Relaxed structures: La2TiRuO6

Hydrostatic pressure was applied to La2TiRuO6. The atoms and the lattice relaxed at each pressure.

La2TiRuO6 (P4/mmm), unstable to distortion according to a learned potential, relaxed in r2SCAN:
{"group": "P4/mmm", "cell": {"a": 3.977, "c": 7.783}, "sites": [["La", "2g", 0, 0, 0.235], ["O", "2e", 0, 0.5, 0.5], ["O", "2f", 0, 0.5, 0], ["O", "2h", 0.5, 0.5, 0.2574], ["Ru", "1c", 0.5, 0.5, 0], ["Ti", "1d", 0.5, 0.5, 0.5]]}

La2TiRuO6 (P4/mmm), at 2 GPa, relaxed in r2SCAN:
{"group": "P4/mmm", "cell": {"a": 3.964, "c": 7.759}, "sites": [["La", "2g", 0, 0, 0.2353], ["O", "2e", 0, 0.5, 0.5], ["O", "2f", 0, 0.5, 0], ["O", "2h", 0.5, 0.5, 0.2573], ["Ru", "1c", 0.5, 0.5, 0], ["Ti", "1d", 0.5, 0.5, 0.5]]}

La2TiRuO6 (P4/mmm), at 2 GPa, relaxed in PBEsol:
{"group": "P4/mmm", "cell": {"a": 3.933, "c": 7.695}, "sites": [["La", "2g", 0, 0, 0.2364], ["O", "2e", 0, 0.5, 0.5], ["O", "2f", 0, 0.5, 0], ["O", "2h", 0.5, 0.5, 0.2557], ["Ru", "1c", 0.5, 0.5, 0], ["Ti", "1d", 0.5, 0.5, 0.5]]}

La2TiRuO6 (P4/mmm), at 4 GPa, relaxed in r2SCAN:
{"group": "P4/mmm", "cell": {"a": 3.951, "c": 7.736}, "sites": [["La", "2g", 0, 0, 0.2356], ["O", "2e", 0, 0.5, 0.5], ["O", "2f", 0, 0.5, 0], ["O", "2h", 0.5, 0.5, 0.2572], ["Ru", "1c", 0.5, 0.5, 0], ["Ti", "1d", 0.5, 0.5, 0.5]]}

La2TiRuO6 (P4/mmm), at 4 GPa, relaxed in PBEsol:
{"group": "P4/mmm", "cell": {"a": 3.921, "c": 7.673}, "sites": [["La", "2g", 0, 0, 0.2367], ["O", "2e", 0, 0.5, 0.5], ["O", "2f", 0, 0.5, 0], ["O", "2h", 0.5, 0.5, 0.2557], ["Ru", "1c", 0.5, 0.5, 0], ["Ti", "1d", 0.5, 0.5, 0.5]]}

La2TiRuO6 (P4/mmm), at 6 GPa, relaxed in r2SCAN:
{"group": "P4/mmm", "cell": {"a": 3.939, "c": 7.714}, "sites": [["La", "2g", 0, 0, 0.2359], ["O", "2e", 0, 0.5, 0.5], ["O", "2f", 0, 0.5, 0], ["O", "2h", 0.5, 0.5, 0.2571], ["Ru", "1c", 0.5, 0.5, 0], ["Ti", "1d", 0.5, 0.5, 0.5]]}

La2TiRuO6 (P4/mmm), at 6 GPa, relaxed in PBEsol:
{"group": "P4/mmm", "cell": {"a": 3.909, "c": 7.651}, "sites": [["La", "2g", 0, 0, 0.2369], ["O", "2e", 0, 0.5, 0.5], ["O", "2f", 0, 0.5, 0], ["O", "2h", 0.5, 0.5, 0.2556], ["Ru", "1c", 0.5, 0.5, 0], ["Ti", "1d", 0.5, 0.5, 0.5]]}

La2TiRuO6 (P4/mmm), at 8 GPa, relaxed in r2SCAN:
{"group": "P4/mmm", "cell": {"a": 3.928, "c": 7.692}, "sites": [["La", "2g", 0, 0, 0.2361], ["O", "2e", 0, 0.5, 0.5], ["O", "2f", 0, 0.5, 0], ["O", "2h", 0.5, 0.5, 0.257], ["Ru", "1c", 0.5, 0.5, 0], ["Ti", "1d", 0.5, 0.5, 0.5]]}

La2TiRuO6 (P4/mmm), at 8 GPa, relaxed in PBEsol:
{"group": "P4/mmm", "cell": {"a": 3.898, "c": 7.63}, "sites": [["La", "2g", 0, 0, 0.2371], ["O", "2e", 0, 0.5, 0.5], ["O", "2f", 0, 0.5, 0], ["O", "2h", 0.5, 0.5, 0.2556], ["Ru", "1c", 0.5, 0.5, 0], ["Ti", "1d", 0.5, 0.5, 0.5]]}
